Monoclinic VNi2Te6 from first principles

The starting structure is a calculated one from the Alexandria database (agm005690046).

The geometry is from rVV10 (420 eV cutoff) under symmetry constraints. Single-point runs followed with the hybrid HSE06+D3(BJ). Values from r2SCAN+D3(BJ) follow a separate relaxation.

Computing times, on virtual CPUs of a shared AMD EPYC server
Method | k-points | One run
rVV10 | 8×8×8 | 2.1 min on 4 CPUs
r2SCAN+D3(BJ) | 8×8×8 | 2.7 min on 4 CPUs
HSE06+D3(BJ) | 8×8×8 | 3.7 min on 16 CPUs
HSE12s | 5×5×5 | 2.6 min on 12 CPUs
PBEsol+DMFT (w2dynamics) | 10×10×10 | not given
One run is the wall time to compute the 9-atom cell from scratch, at fixed geometry with those k-points, plus any analysis of its bands, orbitals and charges, which differs between methods. DMFT's k-points and times are for primitive cells, which can have fewer atoms, and one run covers its bands and all the iterations of its loop.

A machine-learned potential finds that this structure, once disturbed, distorts and gains at least 50 meV per atom. HSE06+D3(BJ) tends to make a metal's bands too wide and its moments too large, so a GGA is often nearer to measurement. The density of states is a broadened average over interpolated bands, and can be 20% or more from the value at the Fermi level itself. Bulk VNi2Te6 was computed with parallel spins. At its relaxed geometry under rVV10, the lower of two antiparallel starts ends about 35 meV per magnetic atom higher, and no other order was tried. The geometry comes from the rVV10 functional, which tends to make lattice constants too large, by up to about 3%.

The crystal is monoclinic (C2/m). Its primitive cell in POSCAR format:
VNi2Te6
1.0
0 -3.7977 0
-6.2682 1.8989 -0.0065
-1.7082 1.8989 -9.8759
V Ni Te
1 2 6
Direct
0 0 0
0.6651 0.9964 0.3337
0.3349 0.0036 0.6663
0.9944 0.2451 0.7436
0.0056 0.7549 0.2564
0.6815 0.7817 0.5812
0.3185 0.2183 0.4188
0.6737 0.2531 0.0943
0.3263 0.7469 0.9057

At 0 K, rVV10 finds almost no stiffness against one strain.

Formation energy (eV/atom): rVV10 gives −0.152, r2SCAN+D3(BJ) gives −0.272
Spin moment per atom (μB): rVV10 gives 0.20, HSE06+D3(BJ) gives 0.20, r2SCAN+D3(BJ) gives 0.21
Volume per atom (Å³): rVV10 gives 26.12, r2SCAN+D3(BJ) gives 25.00
Density of states at E_F (states/eV per atom): rVV10 gives 0.57, HSE06+D3(BJ) gives 0.26, r2SCAN+D3(BJ) gives 0.30

It has no band gap in rVV10, and the states at the Fermi level are mainly Te p and V d. It has none in HSE06+D3(BJ) either. Dynamical mean-field theory (PBEsol+DMFT in w2dynamics; U = 8.5 eV and J = 0.93 eV on Ni d; U = 4.9 eV and J = 0.64 eV on V d; a static U of 2 eV on Te p) describes the paramagnet at 600 K. Such results depend on U and J, and some true Mott insulators stay metals. The paramagnet is a bad metal, in which d electrons of V scatter too strongly to form quasiparticles, so it has no mass enhancement. It has unscreened d moments of up to 2.0 μB.